Crystal record: MgZn2S2Se (Imm2)

MgZn2S2Se was built from CdZn2S2Se (Imm2; itself made from ZnS by substitution) by replacing Cd by Mg.

Method
We optimised the atoms and lattice with plane-wave PBEsol in VASP, keeping the symmetry. We then ran the hybrid HSE06@PBE (GPAW) on the result. For comparison we relaxed it with the machine-learned potential PET-MAD-S 1.6.

Computing times, on virtual CPUs of a shared server
Method | k-points | One run
PBEsol (VASP) | 7×7×7 | not given
GLLB-SC (GPAW) | 7×7×7 | 8.1 min on 2 CPUs
HSE06@PBE (GPAW) | 4×4×4 | 15 min on 2 CPUs
PET-MAD-S 1.6 | n/a | under 1 s on 1 CPU
One run is the wall time to compute the 6-atom cell from scratch, at fixed geometry with those k-points, plus any analysis of its bands, orbitals and charges, which differs between methods.

The formation energy's elemental references include the S8 molecule.

Structure
data_MgZn2S2Se
_symmetry_space_group_name_H-M 'Imm2'
_symmetry_Int_Tables_number 44
_cell_length_a 3.902
_cell_length_b 3.924
_cell_length_c 16.734
_cell_angle_alpha 90
_cell_angle_beta 90
_cell_angle_gamma 90
loop_
_atom_site_label
_atom_site_fract_x
_atom_site_fract_y
_atom_site_fract_z
S1 0 0.5 0.2407
S2 0.5 0 0.0865
Zn1 0 0 0.009
Zn2 0 0 0.6631
Se1 0.5 0 0.4235
Mg1 0 0 0.327

Mg has 2 S at 2.44 and 2 Se at 2.53 Å.

Properties
Property | Method and value
Band gap (eV) | PBEsol gives 2.00, HSE06@PBE gives 3.18
Formation energy (eV/atom) | PBEsol gives −0.935, PET-MAD-S 1.6 gives −1.162
Volume per atom (Å³) | PBEsol gives 21.35, PET-MAD-S 1.6 gives 21.62
Bulk modulus (GPa) | PET-MAD-S 1.6 gives 65
Harmonic-mean electron mass (m_e) | PBEsol gives 0.169
Harmonic-mean hole mass (m_e) | PBEsol gives 0.42

In PBEsol the gap is direct; the valence edge is mainly Se p and S p; the conduction edge is mainly Zn s and S s.

Stability
At 0 K, PET-MAD-S 1.6 finds no imaginary vibration in a supercell of 24 atoms.